Relaxed structures: WMo2Si6

Films of WMo2Si6 with (001) faces were cut to different thicknesses. Each has the bulk's composition, and bare surfaces. Indices refer to the conventional cell of the ordered crystal (C222). On the hexagonal axes of the simpler crystal in which Mo and W aren't told apart, (001) is of the type {0001}. The in-plane lattice was held at the bulk's, and all atoms relaxed.

WMo2Si6 (C222), relaxed in LDA (VASP):
{"group": "C222", "cell": {"a": 4.564, "b": 7.899, "c": 6.556}, "sites": [["Mo", "4k", 0.25, 0.25, 0.8334], ["Si", "4h", 0, 0.1647, 0.5], ["Si", "8l", 0.2454, 0.0822, 0.166], ["W", "2c", 0, 0.5, 0.5]]}

The (001) surface of WMo2Si6 (C222), 6.5 Å film, relaxed in LDA (VASP):
9
Lattice="4.5614 0 0 -2.2776 3.9521 0 0 0 17.371" pbc="T T F"
Si 0.014 1.344 6.46
Si 2.27 2.608 6.46
Mo 2.281 0 6.668
Si 3.485 0.622 8.686
W 1.142 1.976 8.686
Si -1.201 3.33 8.686
Mo -1.139 1.976 10.704
Si 1.157 0.683 10.911
Si 1.127 3.269 10.911

The (001) surface of WMo2Si6 (C222), 13.1 Å film, relaxed in LDA (VASP):
18
Lattice="4.5614 0 0 -2.2776 3.9521 0 0 0 23.9149" pbc="T T F"
Si 0.034 1.345 6.455
Si 2.25 2.607 6.455
Mo 2.281 0 6.673
Si 3.469 0.654 8.676
W 1.142 1.976 8.735
Si -1.185 3.298 8.676
Si 1.124 0.633 10.871
Mo -1.139 1.976 10.877
Si 1.16 3.319 10.871
Mo 2.281 0 13.037
Si -0.013 1.29 13.044
Si 2.296 2.663 13.044
Si 3.449 0.62 15.239
W 1.142 1.976 15.18
Si -1.165 3.332 15.239
Mo -1.139 1.976 17.242
Si 1.149 0.701 17.459
Si 1.135 3.251 17.459

The (001) surface of WMo2Si6 (C222), 19.6 Å film, relaxed in LDA (VASP):
27
Lattice="4.5614 0 0 -2.2776 3.9521 0 0 0 30.4588" pbc="T T F"
Si 0.035 1.346 6.45
Si 2.249 2.606 6.45
Mo 2.281 0 6.674
Si 3.471 0.661 8.672
W 1.142 1.976 8.735
Si -1.187 3.292 8.672
Si 1.126 0.633 10.868
Mo -1.139 1.976 10.888
Si 1.158 3.319 10.868
Si -0.002 1.292 13.042
Si 2.285 2.66 13.042
Mo 2.281 0 13.059
Si 3.44 0.648 15.229
W 1.142 1.976 15.229
Si -1.156 3.304 15.229
Si 1.12 0.644 17.417
Mo -1.139 1.976 17.399
Si 1.163 3.308 17.417
Mo 2.281 0 19.571
Si -0.014 1.292 19.591
Si 2.298 2.66 19.591
W 1.142 1.976 21.724
Si 3.445 0.615 21.787
Si -1.161 3.337 21.787
Mo -1.139 1.976 23.785
Si 1.149 0.703 24.008
Si 1.135 3.249 24.008
